Relaxed structures: Fe4Pt5Ni7

The amount of Ag in Fe4Pt5Ni7 was varied, by putting it in place of one Pt atom (next to 4 Fe and 8 Ni) in cells of 32 and 16 atoms. In each cell the atoms and the lattice relaxed.

Ag substituting for Pt (next to 4 Fe and 8 Ni) in Fe4Pt5Ni7 (P-4m2), 10% Ag, spin-polarized, relaxed in PBEsol:
32
Lattice="-3.6537 0 -3.6678 -3.6537 0 3.6678 3.6537 14.7091 0" pbc="T T T"
Pt -3.654 1.937 -1.834
Ni -1.846 3.737 -1.834
Pt -3.654 5.553 -1.834
Ni -1.848 7.374 -1.834
Ni 0 9.134 -1.834
Ni -1.822 10.959 -1.834
Ni 0 12.771 -1.834
Ni -5.481 1.938 0
Ni -1.827 1.938 0
Fe -3.654 3.723 -0.022
Fe 0 3.723 0.022
Ni -5.481 5.552 0
Ni -1.827 5.552 0
Fe -3.654 7.375 -0.033
Fe 0 7.375 0.033
Pt -1.827 9.161 0
Pt 1.827 9.161 0
Fe -3.654 10.969 0.008
Fe 0 10.969 -0.008
Pt -1.827 12.746 0
Pt 1.827 12.746 0
Fe 0 14.705 0.002
Pt -3.654 1.979 1.834
Ni -1.808 3.737 1.834
Ag -3.654 5.558 1.834
Ni -1.806 7.374 1.834
Ni 0 9.182 1.834
Ni -1.832 10.959 1.834
Ni 0 12.763 1.834
Pt -1.818 14.704 1.834
Pt 1.818 14.704 1.834
Fe 0 14.705 3.666

Ag substituting for Pt (next to 4 Fe and 8 Ni) in Fe4Pt5Ni7 (P-4m2), 20% Ag, spin-polarized, relaxed in PBEsol:
16
Lattice="3.6376 0 0 0 0 -3.6732 0 14.7896 0" pbc="T T T"
Pt 0 1.961 -1.837
Ni 1.819 3.736 -1.837
Ag 0 5.586 -1.837
Ni 1.819 7.437 -1.837
Ni 0 9.213 -1.837
Ni 1.819 11.027 -1.837
Ni 0 12.836 -1.837
Pt 1.819 14.777 -1.837
Ni 1.819 1.941 0
Fe 0 3.718 0
Ni 1.819 5.579 0
Fe 0 7.44 0
Pt 1.819 9.224 0
Fe 0 11.035 0
Pt 1.819 12.817 0
Fe 0 14.781 0
